Relaxed structures: ZnS

Biaxial strain was applied to ZnS in the (0001) plane. Positive strain is tensile. The atoms and the rest of the lattice relaxed, so that the only stress is the imposed one.

ZnS (P63mc), +0.5% biaxial strain in the (0001) plane, relaxed in LDA (VASP):
{"group": "P6_3mc", "cell": {"a": 3.766, "c": 12.235}, "sites": [["S", "2a", 0, 0, 0.3124], ["S", "2b", "1/3", "2/3", 0.562], ["Zn", "2a", 0, 0, 0.0002], ["Zn", "2b", "1/3", "2/3", 0.7503]]}

ZnS (P63mc), +1% biaxial strain in the (0001) plane, relaxed in LDA (VASP):
{"group": "P6_3mc", "cell": {"a": 3.785, "c": 12.196}, "sites": [["S", "2a", 0, 0, 0.3121], ["S", "2b", "1/3", "2/3", 0.5617], ["Zn", "2a", 0, 0, 0.0006], ["Zn", "2b", "1/3", "2/3", 0.7507]]}

ZnS (P63mc), +1.5% biaxial strain in the (0001) plane, relaxed in LDA (VASP):
{"group": "P6_3mc", "cell": {"a": 3.804, "c": 12.158}, "sites": [["S", "2a", 0, 0, 0.3117], ["S", "2b", "1/3", "2/3", 0.5613], ["Zn", "2a", 0, 0, 0.0009], ["Zn", "2b", "1/3", "2/3", 0.7511]]}

ZnS (P63mc), +1.5% biaxial strain in the (0001) plane, other dimensions held, relaxed in LDA (VASP):
{"group": "P6_3mc", "cell": {"a": 3.804, "c": 12.275}, "sites": [["S", "2a", 0, 0, 0.3122], ["S", "2b", "1/3", "2/3", 0.5617], ["Zn", "2a", 0, 0, 0.0005], ["Zn", "2b", "1/3", "2/3", 0.7506]]}
